Trigonal Mo4Cr4CN7 from first principles

The starting structure is that of MoN (P6_3/mmc), with 1/2 of the Mo replaced by Cr and 1/8 of the N replaced by C in one ordered arrangement.

Structure relaxed by PBE in our DFT code. Relaxed separately: the machine-learned potential SevenNet-0.

Computing times, on virtual CPUs of a shared Intel Xeon (Granite Rapids) server
Method | k-points | One run
PBE (our DFT code) | 13×13×2 | 41 s on 4 CPUs
r2SCAN (our DFT code) | 13×13×2 | 2.4 min on 1 CPU
SevenNet-0 | n/a | under 1 s on 1 CPU
One run is the wall time to compute the 16-atom cell from scratch, at fixed geometry with those k-points, plus any analysis of its bands, orbitals and charges, which differs between methods.

The density of states is a broadened average over interpolated bands, and can be 20% or more from the value at the Fermi level itself. The properties listed below are for a state without spin. Of similar compositions that were left so, about one in seven turned out to have a magnetic state that lies lower, so the missing moment may come from the set-up. The formation energy's elemental references include diamond-cubic C.

The crystal is trigonal, P3m1 (No. 156), with a = 2.784 Å, c = 21.785 Å. Its sites are C 1a (0, 0, 0.3034); N 1c (2/3, 1/3, 0.1849), 1a (0, 0, 0.4336), 1c (2/3, 1/3, 0.0697), 1c (2/3, 1/3, 0.6847), 1a (0, 0, 0.8194), 1a (0, 0, 0.9346), 1c (2/3, 1/3, 0.5694); Cr 1b (1/3, 2/3, 0.1277), 1b (1/3, 2/3, 0.2446), 1b (1/3, 2/3, 0.6267), 1b (1/3, 2/3, 0.8771); Mo 1b (1/3, 2/3, 0.3685), 1b (1/3, 2/3, 0.0023), 1b (1/3, 2/3, 0.7519), 1b (1/3, 2/3, 0.5015).

At 0 K, SevenNet-0 finds it unstable, with imaginary vibration at the zone centre (down to 77i cm⁻¹).

Method | Formation energy (eV/atom) | Density of states within 0.4 eV of E_F (states/eV per atom)
PBE | −0.376 | 0.58
SevenNet-0 | −0.366 | n/a

Local-orbital PBE in the program SIESTA disagrees on the formation energy, giving −0.591 eV/atom.